Relaxed structures from a DFT study of interstitial Fe in MgO (Fm-3m)

They can include metastable forms and reference structures, such as a clean host or a free molecule. Learned potentials proposed many of the starting structures, and made any amorphous part.

A periodic cell (FeMg39O39, atomic moments summing to 2 μB), relaxed in r2SCAN:
79
Lattice="-6.306 4.204 6.306 -6.306 -6.306 4.204 6.306 4.204 6.306" pbc="T T T"
O -2.107 -2.159 2.111
Mg -2.073 -0.056 2.122
O 0.017 -0.059 2.105
Mg -4.187 -0.044 4.137
Mg -4.208 -4.284 4.209
O -4.195 -2.176 4.203
Mg -2.073 -2.139 4.201
O -2.021 -0.06 4.152
Mg 0.008 -0.05 4.196
Mg -2.108 2.033 4.244
O 0.005 2.046 4.242
O -4.22 2.091 4.186
Mg 2.088 2.057 4.253
O -3.842 0.111 5.99
Mg -6.692 0.189 6.041
Mg -4.084 -2.334 6.225
O -4.194 -4.293 6.331
O -6.385 -2.217 6.343
O -2.063 -2.173 6.329
Mg -1.99 -0.038 6.313
O 0.022 -0.043 6.334
Mg -4.196 2.037 6.322
O -6.396 2.138 6.275
O -2.046 2.094 6.345
Mg 0.012 2.067 6.34
O -4.213 4.138 6.325
Mg -6.313 4.164 6.327
Mg -2.109 4.158 6.331
O 4.189 4.195 6.341
Mg -6.308 -4.265 6.358
O 2.082 2.063 6.357
O -0.002 4.158 6.367
Mg 2.085 4.167 6.363
Fe -5.021 -0.508 7.128
O -8.44 -2.162 8.446
Mg -2.114 -2.13 8.435
Mg -6.279 1.978 8.401
Mg 2.098 2.048 8.441
Mg -2.041 2.107 8.426
O 0.017 2.064 8.45
Mg -4.22 4.158 8.416
O -2.108 4.174 8.419
Mg 0.001 4.165 8.421
O 2.107 4.152 8.429
Mg -6.352 -2.194 8.483
O -4.197 -2.201 8.521
Mg -8.447 -0.058 8.455
O -2.01 -0.014 8.493
Mg 0.022 -0.036 8.457
O -4.149 2.129 8.509
O -6.442 -0.119 8.567
Mg -3.916 0.166 8.802
O -6.291 2.049 10.536
O -2.108 2.069 10.549
O -4.229 4.181 10.537
Mg -2.195 4.163 10.456
O -0.061 4.184 10.45
O -2.116 6.259 10.536
Mg 0 6.326 10.486
Mg -6.329 -0.05 10.569
O 0.023 -0.05 10.56
O -8.439 -0.045 10.562
Mg -2.018 -0.035 10.63
Mg -4.217 2.122 10.606
Mg 0.009 2.067 10.567
O -4.179 -0.018 10.657
Mg -8.381 -0.066 12.639
O -6.306 -0.037 12.637
Mg -6.301 2.059 12.637
O -2.233 4.178 12.615
Mg -2.182 6.342 12.645
O -2.098 -0.056 12.661
Mg -4.195 -0.035 12.661
Mg -2.123 2.046 12.666
O -4.215 2.075 12.652
Mg -4.238 4.174 12.652
O -6.311 2.08 14.731
Mg -4.209 2.053 14.74
O -4.217 4.151 14.748

A periodic cell (FeMg80O80, charge +2, atomic moments summing to 3.8 μB), relaxed in r2SCAN:
161
Lattice="-4.204 8.408 8.408 -8.408 8.408 -4.204 -4.204 -8.408 8.408" pbc="T T T"
O -4.208 4.199 -2.089
Mg -8.432 6.307 -2.09
O -6.328 6.306 -2.085
O -8.412 8.415 -2.1
O -4.2 2.109 0.007
Mg -2.102 2.103 -0.011
Mg -8.418 4.194 0.003
O -6.315 4.197 0.005
Mg -4.212 4.194 -0.013
Mg -10.497 6.305 0.008
O -8.421 6.305 -0.003
Mg -6.35 6.305 -0.022
O -10.504 8.42 0.002
Mg -8.415 8.406 -0.001
O -4.171 0.023 2.11
Mg -2.093 0.009 2.105
Mg -6.215 0.057 2.092
O -10.509 2.073 2.091
Mg -8.411 2.101 2.102
O -6.303 2.101 2.105
Mg -4.189 2.121 2.1
O -2.092 2.134 2.117
Mg -10.505 4.194 2.095
O -8.416 4.192 2.096
Mg -6.334 4.195 2.095
O -4.202 4.227 2.107
O -10.501 6.305 2.101
Mg -8.425 6.305 2.091
O -6.354 6.307 2.074
Mg -10.507 8.406 2.1
O -8.418 8.42 2.096
Mg -6.337 8.419 2.095
O -10.515 10.511 2.1
Mg -8.413 10.497 2.101
Mg -10.649 12.479 2.23
O -4.16 -2.101 4.229
O -10.512 -0.002 4.216
O -6.303 -0.015 4.2
Mg -4.177 0.011 4.208
Mg -10.517 2.104 4.202
O -8.413 2.094 4.2
Mg -6.314 2.105 4.204
O -4.191 2.127 4.205
Mg -2.101 2.089 4.202
O -10.508 4.196 4.189
Mg -8.415 4.198 4.192
O -6.331 4.198 4.196
Mg -4.273 4.201 4.206
O -12.595 6.306 4.183
Mg -10.49 6.307 4.188
O -8.416 6.307 4.19
Mg -6.372 6.312 4.189
O -4.358 6.314 4.174
O -10.51 8.415 4.199
Mg -8.42 8.417 4.197
O -6.342 8.43 4.193
Mg -10.518 10.489 4.236
O -8.421 10.542 4.186
O -10.522 12.609 4.23
Mg -6.164 -2.105 4.335
Mg -8.424 0.053 4.285
Mg -12.577 6.313 6.213
Mg -6.302 -4.215 6.316
O -4.199 -4.211 6.297
Mg -8.415 -2.1 6.349
O -6.283 -2.101 6.33
Mg -4.164 -2.103 6.325
Mg -10.523 0.007 6.321
O -8.412 0.013 6.325
Mg -6.303 0.011 6.314
O -4.2 0.005 6.3
Mg -12.609 2.081 6.27
O -10.513 2.108 6.307
Mg -8.411 2.112 6.314
O -6.314 2.101 6.297
Mg -4.239 2.082 6.307
O -12.605 4.201 6.275
Mg -10.475 4.206 6.268
O -8.406 4.201 6.301
Mg -6.332 4.201 6.305
O -4.239 4.2 6.307
O -10.481 6.305 6.278
Mg -8.402 6.311 6.291
O -6.334 6.311 6.306
Mg -4.306 6.314 6.331
O -12.614 8.407 6.29
Mg -10.498 8.406 6.299
O -8.411 8.42 6.301
Mg -6.331 8.421 6.306
Mg -12.61 10.512 6.304
O -10.513 10.505 6.313
Mg -8.412 10.511 6.313
O -12.618 12.604 6.318
Mg -10.523 12.604 6.328
O -12.434 6.318 8.236
Mg -12.479 4.071 8.275
O -4.205 -6.312 8.397
O -6.305 -4.209 8.392
Mg -4.196 -4.213 8.383
O -8.435 -2.101 8.381
Mg -6.303 -2.1 8.362
O -10.518 0.006 8.412
Mg -8.415 0.011 8.397
O -6.306 0.013 8.386
Mg -4.196 0.007 8.391
O -12.611 2.103 8.407
Mg -10.48 2.082 8.404
O -8.405 2.102 8.414
Mg -6.308 2.111 8.397
O -4.205 2.107 8.403
O -10.48 4.2 8.404
Mg -8.387 4.202 8.406
O -6.312 4.201 8.41
Mg -4.243 4.206 8.442
O -14.683 4.33 8.442
Mg -10.412 6.313 8.379
O -8.384 6.311 8.405
Mg -6.317 6.311 8.419
O -4.238 6.305 8.432
Mg -12.583 8.422 8.38
O -10.491 8.409 8.416
Mg -8.387 8.422 8.404
O -6.307 8.42 8.41
Mg -4.22 8.406 8.411
O -12.617 10.481 8.415
Mg -10.504 10.513 8.405
O -14.71 12.6 8.41
Fe -13.662 5.87 9.46
Mg -6.299 -4.205 10.448
Mg -8.552 -2.105 10.378
O -6.33 -2.094 10.37
Mg -6.296 0.052 10.427
O -8.416 -0.014 10.511
O -10.527 2.128 10.506
Mg -8.404 2.106 10.506
O -6.305 2.095 10.511
Mg -10.447 4.202 10.506
O -8.388 4.199 10.514
Mg -6.303 4.199 10.518
O -12.646 4.33 10.475
O -10.36 6.316 10.536
Mg -8.347 6.311 10.522
O -6.302 6.308 10.52
O -12.599 8.347 10.522
Mg -14.748 8.422 10.533
O -14.898 6.318 10.676
Mg -12.168 6.468 10.946
Mg -6.751 -1.945 12.178
O -6.325 -0.061 12.595
Mg -8.502 0.056 12.618
Mg -10.529 2.121 12.611
O -8.415 2.101 12.605
Mg -6.308 2.101 12.608
O -10.517 4.228 12.604
Mg -8.384 4.195 12.615
Mg -12.623 4.203 12.67
Mg -14.754 6.312 12.7
O -12.594 6.314 12.751
O -8.431 0 14.703
O -10.518 2.108 14.703
Mg -8.418 2.105 14.713

A periodic cell (FeMg80O80, atomic moments summing to 2 μB), relaxed in r2SCAN:
161
Lattice="-4.204 8.408 8.408 -8.408 8.408 -4.204 -4.204 -8.408 8.408" pbc="T T T"
O -4.205 4.196 -2.094
Mg -8.439 6.304 -2.094
O -6.325 6.301 -2.086
O -8.414 8.408 -2.099
O -4.207 2.099 -0.004
Mg -2.101 2.091 -0.009
O -10.51 4.199 0.004
Mg -8.417 4.192 -0.001
O -6.32 4.196 -0.007
Mg -4.213 4.188 -0.016
Mg -10.505 6.305 0.011
O -8.424 6.305 -0.006
Mg -6.345 6.302 -0.028
O -10.507 8.413 0.004
Mg -8.416 8.414 -0.004
O -4.177 0.015 2.109
Mg -2.097 0.005 2.097
Mg -6.221 0.075 2.109
O -10.509 2.081 2.097
Mg -8.402 2.107 2.108
O -6.278 2.127 2.104
Mg -4.186 2.119 2.095
O -2.1 2.088 2.078
Mg -10.505 4.191 2.103
O -8.412 4.196 2.097
Mg -6.318 4.196 2.093
O -4.219 4.219 2.073
O -10.5 6.305 2.107
Mg -8.42 6.304 2.09
O -6.348 6.306 2.063
Mg -10.506 8.412 2.106
O -8.416 8.412 2.098
Mg -6.329 8.417 2.088
O -10.518 10.496 2.111
Mg -8.4 10.507 2.108
Mg -10.573 12.518 2.162
O -2.138 4.135 4.128
O -4.34 6.327 4.139
O -4.167 -2.102 4.24
O -10.505 0.004 4.228
O -6.279 -0.006 4.23
Mg -4.183 0.01 4.216
Mg -10.512 2.093 4.198
O -8.403 2.123 4.227
Mg -6.3 2.111 4.208
O -4.211 2.095 4.201
Mg -2.104 2.097 4.188
O -10.506 4.194 4.193
Mg -8.412 4.2 4.202
O -6.317 4.203 4.194
Mg -4.211 4.198 4.19
O -12.597 6.302 4.194
Mg -10.494 6.301 4.2
O -8.408 6.304 4.189
Mg -6.353 6.306 4.181
Mg -12.603 8.41 4.199
O -10.51 8.406 4.206
Mg -8.419 8.411 4.205
O -6.338 8.42 4.195
Mg -10.513 10.494 4.229
O -8.413 10.5 4.219
O -10.515 12.584 4.24
Mg -6.194 -2.108 4.315
Mg -8.406 0.068 4.277
Mg -6.301 -4.221 6.316
O -4.193 -4.211 6.311
Mg -8.409 -2.104 6.336
O -6.281 -2.102 6.335
Mg -4.17 -2.105 6.332
Mg -10.523 0.01 6.312
O -8.407 0.014 6.324
Mg -6.296 0.014 6.316
O -4.194 0.001 6.313
Mg -12.613 2.092 6.286
O -10.511 2.102 6.306
Mg -8.413 2.118 6.316
O -6.312 2.104 6.304
Mg -4.221 2.092 6.304
O -12.607 4.177 6.267
Mg -10.501 4.201 6.294
O -8.403 4.205 6.305
Mg -6.318 4.198 6.298
O -4.24 4.18 6.301
Mg -12.593 6.289 6.254
O -10.473 6.299 6.272
Mg -8.407 6.304 6.297
O -6.332 6.306 6.299
Mg -4.299 6.301 6.317
O -12.623 8.401 6.296
Mg -10.515 8.394 6.318
O -8.41 8.405 6.308
Mg -6.323 8.415 6.307
Mg -12.614 10.501 6.317
O -10.517 10.492 6.319
Mg -8.415 10.502 6.311
O -12.619 12.603 6.318
Mg -10.518 12.592 6.316
O -12.429 6.216 8.231
O -4.203 -6.32 8.396
O -6.31 -4.216 8.392
Mg -4.199 -4.221 8.398
O -8.438 -2.101 8.373
Mg -6.304 -2.105 8.37
O -10.522 0 8.399
Mg -8.422 0.014 8.39
O -6.308 0.018 8.381
O -12.605 2.09 8.4
Mg -10.501 2.097 8.406
O -8.404 2.103 8.404
Mg -6.304 2.123 8.39
O -4.204 2.101 8.408
Mg -12.573 4.141 8.369
O -10.473 4.179 8.406
Mg -8.4 4.201 8.409
O -6.315 4.206 8.403
Mg -4.22 4.209 8.423
Mg -10.453 6.289 8.395
O -8.393 6.306 8.409
Mg -6.318 6.306 8.42
Mg -12.644 8.332 8.443
O -10.498 8.396 8.423
Mg -8.401 8.411 8.406
O -6.315 8.405 8.403
Mg -4.21 8.395 8.403
O -12.619 10.493 8.414
Mg -10.522 10.495 8.408
O -4.269 6.302 8.465
Fe -13.769 6.019 9.537
Mg -8.526 -2.11 10.39
O -6.349 -2.085 10.36
Mg -6.307 0.086 10.417
Mg -6.305 -4.22 10.482
O -8.433 -0.006 10.478
O -10.499 2.088 10.51
Mg -8.413 2.111 10.501
O -6.311 2.131 10.477
Mg -10.485 4.186 10.514
O -8.396 4.201 10.517
Mg -6.306 4.202 10.508
Mg -8.363 6.307 10.527
O -6.318 6.306 10.53
Mg -14.708 8.353 10.499
O -12.539 4.146 10.556
O -10.363 6.321 10.56
O -12.498 8.498 10.61
O -14.995 6.276 10.789
Mg -12.205 6.522 10.879
Mg -6.694 -1.845 12.191
O -6.414 0.108 12.488
Mg -8.495 0.078 12.604
Mg -10.53 2.118 12.614
O -8.438 2.127 12.607
Mg -6.314 2.116 12.602
Mg -12.611 4.192 12.626
O -10.494 4.216 12.635
Mg -8.398 4.197 12.62
Mg -14.739 6.298 12.702
O -12.56 6.324 12.738
O -8.438 0.005 14.699
O -10.518 2.1 14.713
Mg -8.406 2.092 14.714

A periodic cell (FeMg80O80, charge +1, atomic moments summing to 2.9 μB), relaxed in r2SCAN:
161
Lattice="-4.204 8.408 8.408 -8.408 8.408 -4.204 -4.204 -8.408 8.408" pbc="T T T"
O -4.2 4.202 -2.094
Mg -8.413 6.301 -2.103
O -6.313 6.307 -2.096
O -8.403 8.396 -2.113
O -4.189 2.113 0
Mg -2.095 2.1 -0.011
O -10.505 4.202 0.001
Mg -8.408 4.206 -0.004
O -6.305 4.21 -0.003
Mg -4.203 4.202 -0.005
Mg -10.496 6.303 0.009
O -8.41 6.302 -0.003
Mg -6.321 6.304 -0.009
O -10.504 8.402 0.001
Mg -8.408 8.385 -0.002
O -4.163 0.027 2.107
Mg -2.089 0 2.099
Mg -6.179 0.126 2.079
O -10.508 2.1 2.098
Mg -8.403 2.15 2.107
O -6.28 2.141 2.106
Mg -4.174 2.131 2.096
O -2.088 2.103 2.095
Mg -10.505 4.204 2.098
O -8.405 4.212 2.1
Mg -6.307 4.214 2.097
O -4.202 4.218 2.096
O -10.498 6.306 2.108
Mg -8.408 6.307 2.098
O -6.321 6.309 2.086
Mg -10.508 8.4 2.106
O -8.409 8.403 2.103
Mg -6.315 8.41 2.102
O -10.534 10.479 2.105
Mg -8.416 10.468 2.112
Mg -10.631 12.496 2.165
O -4.163 -2.1 4.235
O -10.496 0 4.206
O -6.319 -0.015 4.2
Mg -4.182 0.004 4.213
Mg -10.515 2.115 4.196
O -8.408 2.14 4.233
Mg -6.305 2.12 4.212
O -4.215 2.092 4.204
Mg -2.119 2.073 4.2
O -10.505 4.205 4.195
Mg -8.405 4.216 4.206
O -6.315 4.206 4.204
Mg -4.241 4.186 4.199
O -2.143 4.173 4.195
O -12.599 6.308 4.197
Mg -10.486 6.311 4.197
O -8.399 6.309 4.196
Mg -6.332 6.31 4.195
O -4.287 6.312 4.177
Mg -12.606 8.423 4.2
O -10.506 8.409 4.201
Mg -8.409 8.41 4.209
O -6.317 8.417 4.2
Mg -10.51 10.493 4.223
O -8.41 10.508 4.21
O -10.519 12.605 4.215
Mg -6.17 -2.124 4.338
Mg -8.431 0.132 4.335
Mg -12.585 6.326 6.225
Mg -6.302 -4.216 6.322
O -4.198 -4.206 6.305
O -6.281 -2.1 6.343
Mg -4.168 -2.104 6.336
Mg -10.517 -0.005 6.32
O -8.408 0.026 6.344
Mg -6.301 0.007 6.33
O -4.207 -0.005 6.307
Mg -12.608 2.05 6.252
O -10.512 2.102 6.307
Mg -8.41 2.134 6.338
O -6.316 2.098 6.309
Mg -4.233 2.079 6.311
O -12.605 4.183 6.263
Mg -10.484 4.215 6.277
O -8.407 4.212 6.316
Mg -6.321 4.203 6.311
O -4.245 4.181 6.309
O -10.47 6.311 6.272
Mg -8.397 6.314 6.299
O -6.315 6.308 6.306
Mg -4.257 6.298 6.314
O -12.606 8.442 6.275
Mg -10.499 8.415 6.302
O -8.4 8.414 6.306
Mg -6.309 8.414 6.303
Mg -12.608 10.52 6.298
O -10.505 10.517 6.308
Mg -8.404 10.511 6.307
O -12.614 12.612 6.308
Mg -10.511 12.613 6.311
Mg -8.409 -2.1 6.355
Mg -12.538 3.964 8.227
O -12.428 6.462 8.171
O -4.197 -6.318 8.392
O -6.301 -4.205 8.405
Mg -4.198 -4.213 8.391
O -8.414 -2.098 8.404
Mg -6.302 -2.1 8.402
O -10.507 -0.007 8.411
Mg -8.406 0.009 8.418
O -6.305 0.008 8.408
O -12.608 2.032 8.384
Mg -10.482 2.067 8.414
O -8.407 2.11 8.42
Mg -6.307 2.11 8.413
O -4.206 2.111 8.403
O -10.517 4.196 8.405
Mg -8.402 4.21 8.42
O -6.313 4.205 8.414
Mg -4.227 4.204 8.426
Mg -10.446 6.327 8.39
O -8.395 6.313 8.41
Mg -6.308 6.307 8.411
O -4.216 6.302 8.414
O -10.472 8.443 8.419
Mg -8.381 8.424 8.397
O -6.299 8.41 8.403
Mg -4.204 8.395 8.395
Mg -12.588 8.459 8.389
Mg -14.713 10.516 8.409
O -12.607 10.519 8.406
Mg -10.495 10.534 8.397
Fe -13.267 5.702 9.542
Mg -6.31 -4.211 10.485
Mg -8.469 -2.099 10.452
O -6.327 -2.096 10.463
O -8.41 0.001 10.512
Mg -6.297 0.032 10.481
O -10.514 2.104 10.51
Mg -8.409 2.111 10.514
O -6.308 2.108 10.514
O -12.648 4.097 10.538
Mg -10.514 4.21 10.511
O -8.407 4.207 10.517
Mg -6.304 4.204 10.515
Mg -8.357 6.312 10.522
O -6.299 6.307 10.515
Mg -14.71 8.399 10.506
O -14.844 6.265 10.553
O -10.369 6.348 10.56
O -12.567 8.545 10.561
Mg -12.147 6.764 11.012
Mg -6.573 -2.029 12.41
Mg -8.451 0.036 12.612
O -6.315 -0.014 12.603
Mg -10.519 2.109 12.613
O -8.412 2.107 12.61
Mg -12.619 4.197 12.633
O -10.509 4.22 12.617
Mg -8.39 4.195 12.615
Mg -14.727 6.299 12.634
O -12.588 6.332 12.762
O -8.41 -0.004 14.706
O -10.505 2.104 14.71
Mg -8.404 2.099 14.709

A periodic cell (FeMg80O80, charge +3, atomic moments summing to 4.7 μB), relaxed in r2SCAN:
161
Lattice="-4.204 8.408 8.408 -8.408 8.408 -4.204 -4.204 -8.408 8.408" pbc="T T T"
O -4.21 4.197 -2.09
Mg -8.417 6.308 -2.092
O -6.31 6.308 -2.093
O -8.415 8.406 -2.09
O -4.192 2.109 0.005
Mg -2.107 2.095 -0.008
O -10.507 4.219 -0.002
Mg -8.405 4.245 -0.004
O -6.299 4.219 0.004
Mg -4.197 4.211 -0.005
Mg -10.505 6.313 0.003
O -8.41 6.311 -0.002
Mg -6.322 6.312 -0.008
Mg -8.412 8.401 0.005
Mg -0.077 -0.005 0.075
Mg -6.229 0.008 2.115
O -4.194 -0.002 2.106
Mg -2.11 -0.007 2.117
O -6.32 2.091 2.093
Mg -4.196 2.095 2.104
O -2.098 2.087 2.094
O -10.518 2.162 2.108
Mg -8.403 2.185 2.112
Mg -10.514 4.244 2.106
O -8.412 4.219 2.104
Mg -6.316 4.216 2.102
O -4.198 4.209 2.111
O -10.509 6.311 2.104
Mg -8.414 6.312 2.099
O -6.319 6.307 2.095
Mg -10.507 8.4 2.096
O -8.407 8.401 2.1
Mg -6.318 8.405 2.093
O -10.514 10.494 2.099
Mg -8.405 10.468 2.106
Mg -10.521 12.528 2.108
O -4.191 -2.101 4.211
O -6.326 -0.013 4.193
Mg -4.193 -0.003 4.213
O -2.104 -0.006 4.205
O -12.604 2.096 4.197
O -8.426 2.089 4.193
Mg -6.324 2.09 4.206
O -4.219 2.083 4.199
Mg -2.106 2.061 4.201
Mg -4.286 4.124 4.206
O -2.109 4.144 4.197
O -10.516 4.221 4.218
Mg -8.414 4.218 4.212
O -6.328 4.191 4.2
Mg -10.501 6.308 4.193
O -8.415 6.306 4.208
Mg -6.343 6.3 4.195
O -4.263 6.298 4.195
O -10.504 8.406 4.192
Mg -8.401 8.401 4.19
O -6.317 8.405 4.201
Mg -10.51 10.497 4.195
O -8.412 10.494 4.212
O -10.503 12.622 4.19
Mg -6.23 -2.097 4.28
O -10.52 0.007 4.259
Mg -8.405 0.008 4.284
Mg -10.509 2.18 4.284
Mg -12.599 6.297 6.23
Mg -10.435 8.402 6.232
Mg -12.614 10.588 6.226
Mg -6.315 -4.197 6.311
O -4.212 -4.189 6.302
Mg -8.409 -2.104 6.335
O -6.304 -2.101 6.314
Mg -4.189 -2.096 6.314
Mg -10.52 0.005 6.342
O -8.412 0.003 6.318
Mg -6.304 0.006 6.316
O -4.209 -0.001 6.299
Mg -12.613 2.089 6.316
O -10.514 2.113 6.327
Mg -8.408 2.109 6.322
O -6.312 2.102 6.298
Mg -4.213 2.087 6.301
O -12.62 4.213 6.32
Mg -10.508 4.215 6.323
O -8.416 4.203 6.312
Mg -6.323 4.196 6.307
O -4.194 4.216 6.289
O -10.521 6.317 6.326
Mg -8.399 6.299 6.304
O -6.32 6.301 6.303
Mg -4.287 6.297 6.31
O -12.604 8.415 6.252
O -8.4 8.406 6.304
Mg -6.337 8.409 6.306
O -10.519 10.504 6.313
Mg -8.404 10.502 6.314
O -12.608 12.629 6.292
Mg -10.513 12.619 6.314
Mg -12.318 8.707 8.116
O -6.301 -4.211 8.396
Mg -4.202 -4.197 8.4
O -8.411 -2.101 8.399
Mg -6.305 -2.103 8.379
O -4.201 -2.101 8.399
O -10.505 -0.002 8.415
Mg -8.411 0.005 8.398
O -6.303 0.004 8.396
Mg -4.196 0.005 8.372
O -12.61 2.085 8.411
Mg -10.502 2.086 8.413
O -8.403 2.101 8.415
Mg -6.306 2.109 8.391
O -4.2 2.113 8.387
Mg -12.602 4.119 8.403
O -10.52 4.215 8.426
Mg -8.391 4.195 8.408
O -6.299 4.203 8.403
Mg -4.207 4.216 8.392
O -12.606 6.3 8.411
Mg -10.429 6.296 8.405
O -8.395 6.301 8.411
Mg -6.316 6.3 8.41
O -4.194 6.318 8.389
O -10.455 8.415 8.406
Mg -8.379 8.409 8.41
O -6.315 8.407 8.411
O -12.606 10.571 8.401
Mg -10.436 10.588 8.414
Fe -13.662 7.352 9.461
Mg -6.3 -4.282 10.437
Mg -8.484 -2.097 10.434
Mg -6.309 0.008 10.43
O -6.308 -2.11 10.456
O -8.389 -0.013 10.522
O -10.496 2.082 10.515
Mg -8.39 2.088 10.507
O -6.289 2.088 10.521
O -12.606 4.142 10.518
Mg -10.428 4.122 10.508
O -8.387 4.191 10.514
Mg -6.301 4.218 10.502
O -14.722 6.302 10.509
O -10.452 6.297 10.519
Mg -8.371 6.299 10.519
O -6.3 6.306 10.505
O -12.613 8.412 10.51
Mg -12.313 6.004 10.805
Mg -15.01 8.705 10.803
Mg -6.604 -2.4 12.317
Mg -8.486 0.007 12.599
O -6.305 0 12.612
Mg -10.52 2.094 12.61
O -8.395 2.09 12.62
Mg -6.312 2.185 12.602
O -10.517 4.209 12.603
Mg -8.398 4.216 12.612
Mg -12.619 4.125 12.686
Mg -14.728 6.298 12.688
O -12.611 6.298 12.666
O -8.465 0.008 14.716
O -10.523 2.109 14.709
Mg -8.483 2.179 14.707

A periodic cell (FeMg39O39, atomic moments summing to 2 μB), relaxed in r2SCAN:
79
Lattice="-6.306 4.204 6.306 -6.306 -6.306 4.204 6.306 4.204 6.306" pbc="T T T"
Mg -2.174 -0.007 2.01
O -0.019 -0.028 1.972
O -2.087 -2.11 2.07
Mg -0.225 -0.231 3.835
O -2.168 -0.036 4.125
Mg 2.155 2.143 4.141
O 0.044 2.189 4.089
Mg -4.204 -4.203 4.196
O -4.219 -2.109 4.17
Mg -2.159 -2.148 4.193
Mg -4.209 -0.008 4.172
O -4.182 2.082 4.194
Mg -2.051 2.081 4.198
Fe 0.64 0.663 5.562
Mg -6.284 -4.203 6.26
O -4.199 -4.212 6.26
O -2.164 -2.159 6.275
O -6.287 -2.098 6.261
Mg -4.209 -2.111 6.282
Mg -6.273 -0.012 6.281
O -4.203 -0.002 6.285
Mg -2.161 -0.01 6.305
O -6.294 2.077 6.288
Mg -4.206 2.102 6.29
O -2.152 2.152 6.316
O 2.182 2.18 6.267
Mg -0.18 2.417 6.496
O -0.31 -0.319 6.644
Mg -6.288 2.034 8.324
O -8.391 -2.1 8.4
Mg -6.284 -2.085 8.364
O -4.196 -2.081 8.38
Mg -2.083 -2.08 8.378
Mg -8.346 -0.001 8.441
O -6.288 -0.013 8.388
Mg -4.206 0.004 8.411
O -4.213 2.108 8.398
Mg -2.138 2.098 8.442
Mg 2.099 2.095 8.357
O -0.013 2.15 8.445
Mg -4.189 4.209 8.374
O -2.078 4.21 8.379
O 2.081 4.212 8.369
Mg 0.008 4.266 8.447
O -2.171 0.023 8.464
Mg -0.012 -0.005 8.478
O -6.335 2.037 10.443
O -4.109 4.234 10.412
O -10.507 -2.1 10.498
Mg -8.456 -2.051 10.494
Mg -4.187 -2.076 10.467
O -2.096 -2.09 10.481
O -6.315 -2.004 10.501
O -8.404 -0.004 10.499
Mg -6.289 0.013 10.505
O -4.207 0.016 10.514
Mg -2.114 0.008 10.502
O 0.003 0.009 10.498
Mg -4.215 2.143 10.517
O -2.099 2.112 10.521
Mg 0.005 2.118 10.493
Mg -2.074 4.212 10.483
O 0.014 4.219 10.501
O -2.074 6.307 10.486
Mg 0.012 6.305 10.517
Mg -8.411 -0.002 12.599
O -6.298 0.004 12.614
Mg -4.186 -0.001 12.606
O -2.083 -0.026 12.591
Mg -6.315 2.038 12.62
Mg -2.039 2.04 12.604
O -4.149 2.055 12.627
O -2.001 4.185 12.617
Mg -2.079 6.321 12.571
Mg -3.897 4.035 12.781
Mg -4.205 2.053 14.73
O -6.287 2.036 14.768
O -4.153 4.184 14.751
Mg -6.303 2.09 16.783
